Computed properties of V2CuAl (I4/mmm)

The starting structure is a calculated one from the Alexandria database (agm002250900).

Our DFT code relaxed the cell in r2SCAN, with our DFT code's soft PAW datasets, plane waves to 500 eV, Gaussian smearing of 0.1 eV. A copy was also relaxed with PBEsol (our DFT code).

Computing times, on virtual CPUs of a shared AMD EPYC server
Method | k-points | One run
r2SCAN (our DFT code) | 12×12×12 | 37 s on 1 CPU
r2SCAN (VASP) | 12×12×12 | not given
PBEsol (our DFT code) | 12×12×12 | 26 s on 1 CPU
SCAN (VASP) | 12×12×12 | not given
MS-B86bl (VASP) | 12×12×12 | not given
HSE06 (our DFT code) | 10×10×10 | 38 s on 4 CPUs
PBEsol+DMFT (w2dynamics) | 18×18×18 | not given
One run is the wall time to compute the 4-atom cell from scratch, at fixed geometry with those k-points, plus any analysis of its bands, orbitals and charges, which differs between methods. DMFT's k-points and times are for primitive cells, which can have fewer atoms, and one run covers its bands and all the iterations of its loop.

The plasma energy is the unscreened one, from the bands' slopes on the Fermi surface, which was sampled on a fine grid of its own, and not on the k-mesh. It is not the plasmon's energy, which is shifted by transitions between bands. Among metals that have been measured, Drude fits to optical data mostly come within 10% of such values for simple and noble metals. They are up to about 40% lower for transition metals and their compounds, and lower still for strongly correlated ones. The mean over directions is a root mean square, and can be far from the value in any one direction: here the values in the basal plane and along c differ by a factor of up to 1.7. The product ρλ of resistivity and mean free path follows from the Fermi surface alone, which was sampled on a fine grid of its own, and not on the k-mesh. It assumes one mean free path λ for all electrons, and gives neither ρ nor λ by itself. The smaller it is, the less resistivity a thin film's or wire's surfaces add. As a guide to real films it is rough: among metals that have been measured, fits to resistivity against thickness match it for some, and are larger for most, at times tenfold. The mean over directions is a harmonic one, and can be far from the value in any one direction: here the values in the basal plane and along c differ by a factor of up to 2.1.

Property | Method and value
Formation energy (eV/atom) | r2SCAN gives −0.190, PBEsol gives −0.159
Volume per atom (Å³) | r2SCAN gives 13.03, PBEsol gives 12.84
Drude plasma energy (mean over directions), in eV | r2SCAN gives 4.94, PBEsol gives 4.80
Resistivity times mean free path, ρλ (mean over directions), in 10⁻¹⁶ Ω m² | r2SCAN gives 9.27, PBEsol gives 9.23

It has no band gap in r2SCAN, and the states at the Fermi level are mainly V d. It has none in HSE06 either. Dynamical mean-field theory (PBEsol+DMFT in w2dynamics; U = 4.9 eV and J = 0.64 eV on V d) describes the paramagnet at 600 K. Such results depend on U and J. The paramagnet is a Fermi liquid. It has a mass enhancement of 1.4 and no large unscreened d moment.

At 0 K, the machine-learned potential PET-OMAD-S finds almost no stiffness against one strain.

The crystal is tetragonal (I4/mmm). Its primitive cell in JSON:
{"lattice_angstrom": [[-3.5463, 0.0, 0.0], [0.0, 3.5463, 0.0], [1.7732, -1.7732, -4.1453]], "species": ["Al", "V", "V", "Cu"], "fractional": [[0.5, 0.5, 0.0], [0.75, 0.25, 0.5], [0.25, 0.75, 0.5], [0.0, 0.0, 0.0]]}